Relaxed structures: TiSiC2

One point defect at a time was put into TiSiC2: C-on-Si antisite (site 1 of 2); C-on-Si antisite (site 2 of 2). The perfect cell has 32 atoms. Its lattice was held, and the atoms relaxed.

A neutral C-on-Si antisite (site 1 of 2) in TiSiC2 (P3m1), 32-atom cell, relaxed in r2SCAN (VASP):
{"group": "P3m1", "cell": {"a": 6.38, "c": 10.617}, "sites": [["C", "1a", 0, 0, 0.7669], ["C", "1a", 0, 0, 0.9228], ["C", "1b", "1/3", "2/3", 0.2435], ["C", "1c", "2/3", "1/3", 0.5156], ["C", "1c", "2/3", "1/3", 0.986], ["C", "3d", 0.1513, 0.3027, 0.9793], ["C", "3d", 0.1671, 0.3342, 0.5196], ["C", "3d", 0.3318, 0.1659, 0.2517], ["C", "3d", 0.5007, 0.0014, 0.7506], ["Si", "1c", "2/3", "1/3", 0.693], ["Si", "3d", 0.1662, 0.3324, 0.6986], ["Si", "3d", 0.5033, 0.0067, 0.9301], ["Ti", "1b", "1/3", "2/3", 0.4416], ["Ti", "1c", "2/3", "1/3", 0.1836], ["Ti", "3d", 0.1646, 0.3292, 0.1775], ["Ti", "3d", 0.3319, 0.166, 0.4442]]}

A neutral C-on-Si antisite (site 1 of 2) in TiSiC2 (P3m1), 32-atom cell, relaxed in PBE (VASP):
{"group": "P3m1", "cell": {"a": 6.4, "c": 10.658}, "sites": [["C", "1a", 0, 0, 0.7679], ["C", "1a", 0, 0, 0.9229], ["C", "1b", "1/3", "2/3", 0.2426], ["C", "1c", "2/3", "1/3", 0.5153], ["C", "1c", "2/3", "1/3", 0.9868], ["C", "3d", 0.1495, 0.2989, 0.9791], ["C", "3d", 0.1672, 0.3345, 0.5194], ["C", "3d", 0.3314, 0.1657, 0.2517], ["C", "3d", 0.5007, 0.0014, 0.7507], ["Si", "1c", "2/3", "1/3", 0.6931], ["Si", "3d", 0.166, 0.332, 0.6988], ["Si", "3d", 0.5033, 0.0067, 0.9306], ["Ti", "1b", "1/3", "2/3", 0.4408], ["Ti", "1c", "2/3", "1/3", 0.1842], ["Ti", "3d", 0.1645, 0.3291, 0.1772], ["Ti", "3d", 0.3317, 0.1659, 0.4439]]}

A neutral C-on-Si antisite (site 2 of 2) in TiSiC2 (P3m1), 32-atom cell, relaxed in r2SCAN (VASP):
{"group": "P3m1", "cell": {"a": 6.38, "c": 10.617}, "sites": [["C", "1a", 0, 0, 0.5423], ["C", "1a", 0, 0, 0.69], ["C", "1a", 0, 0, 0.9863], ["C", "1b", "1/3", "2/3", 0.7489], ["C", "1c", "2/3", "1/3", 0.2488], ["C", "3d", 0.0003, 0.5001, 0.515], ["C", "3d", 0.1658, 0.3315, 0.2532], ["C", "3d", 0.308, 0.154, 0.7461], ["C", "3d", 0.5004, 0.0009, 0.9822], ["Si", "1b", "1/3", "2/3", 0.9295], ["Si", "3d", 0.0049, 0.5024, 0.6923], ["Si", "3d", 0.3284, 0.1642, 0.9285], ["Ti", "1a", 0, 0, 0.1814], ["Ti", "1c", "2/3", "1/3", 0.4416], ["Ti", "3d", 0.0009, 0.5004, 0.1815], ["Ti", "3d", 0.1638, 0.3276, 0.4476]]}

A neutral C-on-Si antisite (site 2 of 2) in TiSiC2 (P3m1), 32-atom cell, relaxed in PBE (VASP):
{"group": "P3m1", "cell": {"a": 6.4, "c": 10.658}, "sites": [["C", "1a", 0, 0, 0.5434], ["C", "1a", 0, 0, 0.6908], ["C", "1a", 0, 0, 0.9871], ["C", "1b", "1/3", "2/3", 0.7488], ["C", "1c", "2/3", "1/3", 0.2484], ["C", "3d", 0.0002, 0.5001, 0.5147], ["C", "3d", 0.1659, 0.3317, 0.2532], ["C", "3d", 0.3044, 0.1522, 0.7458], ["C", "3d", 0.5005, 0.001, 0.9821], ["Si", "1b", "1/3", "2/3", 0.9296], ["Si", "3d", 0.0048, 0.5024, 0.6925], ["Si", "3d", 0.3283, 0.1641, 0.9287], ["Ti", "1a", 0, 0, 0.1817], ["Ti", "1c", "2/3", "1/3", 0.441], ["Ti", "3d", 0.001, 0.5005, 0.1814], ["Ti", "3d", 0.1635, 0.327, 0.4473]]}
